Relaxed structures: NiFe

In NiFe, one Fe atom in 16 was replaced by Al, Mn or Co. All runs used one cell of 32 atoms, in which the atoms and the lattice relaxed.

Al substituting for Fe in NiFe (P4/mmm), 1 in 16, spin-polarized, relaxed in r2SCAN:
{"group": "I4/mmm", "cell": {"a": 10.083, "c": 7.047}, "sites": [["Al", "2a", 0, 0, 0], ["Fe", "2b", 0, 0, 0.5], ["Fe", "4c", 0, 0.5, 0], ["Fe", "8h", 0.2477, 0.2477, 0.5], ["Fe", "8i", 0, 0.2555, 0], ["Fe", "8j", 0, 0.2492, 0.5], ["Ni", "16k", 0.1248, 0.3752, 0.25], ["Ni", "16m", 0.1254, 0.1254, 0.2471]]}

Mn substituting for Fe in NiFe (P4/mmm), 1 in 16, spin-polarized, relaxed in r2SCAN:
{"group": "I4/mmm", "cell": {"a": 10.103, "c": 7.042}, "sites": [["Fe", "2b", 0, 0, 0.5], ["Fe", "4c", 0, 0.5, 0], ["Fe", "8h", 0.2489, 0.2489, 0.5], ["Fe", "8i", 0, 0.2557, 0], ["Fe", "8j", 0, 0.2489, 0.5], ["Mn", "2a", 0, 0, 0], ["Ni", "16k", 0.1248, 0.3752, 0.25], ["Ni", "16m", 0.1259, 0.1259, 0.2483]]}

Co substituting for Fe in NiFe (P4/mmm), 1 in 16, spin-polarized, relaxed in r2SCAN:
{"group": "I4/mmm", "cell": {"a": 10.032, "c": 7.08}, "sites": [["Co", "2a", 0, 0, 0], ["Fe", "2b", 0, 0, 0.5], ["Fe", "4c", 0, 0.5, 0], ["Fe", "8h", 0.2496, 0.2496, 0.5], ["Fe", "8i", 0, 0.2466, 0], ["Fe", "8j", 0, 0.2497, 0.5], ["Ni", "16k", 0.1251, 0.3749, 0.25], ["Ni", "16m", 0.1242, 0.1242, 0.2494]]}

Co substituting for Fe in NiFe (P4/mmm), 1 in 16, spin-polarized, relaxed in PBEsol:
{"group": "I4/mmm", "cell": {"a": 9.875, "c": 7.057}, "sites": [["Co", "2a", 0, 0, 0], ["Fe", "2b", 0, 0, 0.5], ["Fe", "4c", 0, 0.5, 0], ["Fe", "8h", 0.2491, 0.2491, 0.5], ["Fe", "8i", 0, 0.2485, 0], ["Fe", "8j", 0, 0.2499, 0.5], ["Ni", "16k", 0.125, 0.375, 0.25], ["Ni", "16m", 0.1245, 0.1245, 0.2492]]}
